Relaxed structures: SrMgZn2

Films of SrMgZn2 with (11-20) faces were cut to different thicknesses. Each has the bulk's composition, and bare surfaces. Indices refer to the conventional cell of the ordered crystal (R-3m). The in-plane lattice was held at the bulk's, and all atoms relaxed.

SrMgZn2 (R-3m), relaxed in PBEsol (our DFT code):
{"group": "R-3m", "cell": {"a": 4.581, "c": 16.256}, "sites": [["Mg", "3b", 0, 0, 0.5], ["Sr", "3a", 0, 0, 0], ["Zn", "6c", 0, 0, 0.1967]]}

SrMgZn2 (R-3m), relaxed in LDA (SIESTA):
{"group": "R-3m", "cell": {"a": 4.5, "c": 16.056}, "sites": [["Mg", "3b", 0, 0, 0.5], ["Sr", "3a", 0, 0, 0], ["Zn", "6c", 0, 0, 0.1949]]}

The (11-20) surface of SrMgZn2 (R-3m), 4.6 Å film, relaxed in PBEsol (our DFT code):
8
Lattice="7.5723 -0.0001 0 -2.0304 5.6776 0 0 0 15.2903" pbc="T T F"
Mg -1.015 2.839 6.232
Zn 4.947 0.558 6.645
Zn 0.595 5.12 6.645
Sr 2.771 2.839 6.752
Sr 0 0 8.539
Zn 5.396 2.281 8.645
Zn 0.146 3.397 8.645
Mg 3.786 0 9.058

The (11-20) surface of SrMgZn2 (R-3m), 4.6 Å film, relaxed in LDA (SIESTA):
8
Lattice="7.4595 -0.0217 0 -2.0163 5.598 0 0 0 15.2903" pbc="T T F"
Mg -1.008 2.799 6.253
Zn 4.873 0.542 6.683
Zn 0.57 5.035 6.683
Sr 2.722 2.788 6.811
Sr 0 0 8.479
Zn 5.308 2.225 8.607
Zn 0.135 3.351 8.607
Mg 3.73 -0.011 9.038

The (11-20) surface of SrMgZn2 (R-3m), 6.9 Å film, relaxed in PBEsol (our DFT code):
12
Lattice="7.5723 -0.0001 0 -2.0304 5.6776 0 0 0 17.5807" pbc="T T F"
Mg -1.015 2.839 6.372
Zn 4.989 0.581 6.507
Zn 0.553 5.097 6.507
Sr 2.771 2.839 6.638
Sr 0 0 8.79
Mg 3.786 0 8.79
Zn 5.295 2.312 8.79
Zn 0.247 3.366 8.79
Sr 2.771 2.839 10.943
Zn 4.989 0.581 11.074
Zn 0.553 5.097 11.074
Mg -1.015 2.839 11.209

The (11-20) surface of SrMgZn2 (R-3m), 6.9 Å film, relaxed in LDA (SIESTA):
12
Lattice="7.4595 -0.0217 0 -2.0163 5.598 0 0 0 17.5807" pbc="T T F"
Mg -1.008 2.799 6.39
Zn 4.928 0.56 6.561
Zn 0.515 5.016 6.561
Sr 2.722 2.788 6.71
Sr 0 0 8.79
Mg 3.73 -0.011 8.79
Zn 5.241 2.234 8.79
Zn 0.202 3.342 8.79
Sr 2.722 2.788 10.87
Zn 4.928 0.56 11.02
Zn 0.515 5.016 11.02
Mg -1.008 2.799 11.191

The (11-20) surface of SrMgZn2 (R-3m), 9.2 Å film, relaxed in PBEsol (our DFT code):
16
Lattice="7.5723 -0.0001 0 -2.0304 5.6776 0 0 0 19.871" pbc="T T F"
Mg -1.015 2.839 6.232
Sr 2.771 2.839 6.5
Zn 4.932 0.595 6.591
Zn 0.61 5.082 6.591
Zn 5.27 2.301 8.599
Zn 0.272 3.377 8.599
Sr 0 0 8.796
Mg 3.786 0 8.962
Mg -1.015 2.839 10.909
Sr 2.771 2.839 11.075
Zn 5.074 0.538 11.272
Zn 0.468 5.14 11.272
Zn 5.411 2.244 13.28
Zn 0.131 3.434 13.28
Sr 0 0 13.371
Mg 3.786 0 13.639

The (11-20) surface of SrMgZn2 (R-3m), 9.2 Å film, relaxed in LDA (SIESTA):
16
Lattice="7.4595 -0.0217 0 -2.0163 5.598 0 0 0 19.871" pbc="T T F"
Mg -1.008 2.799 6.284
Zn 4.878 0.572 6.624
Sr 2.722 2.788 6.632
Zn 0.565 5.004 6.624
Zn 5.226 2.22 8.666
Zn 0.218 3.356 8.666
Sr 0 0 8.811
Mg 3.73 -0.011 8.94
Mg -1.008 2.799 10.931
Sr 2.722 2.788 11.06
Zn 4.955 0.546 11.205
Zn 0.488 5.03 11.205
Sr 0 0 13.239
Zn 5.303 2.195 13.247
Zn 0.14 3.382 13.247
Mg 3.73 -0.011 13.587
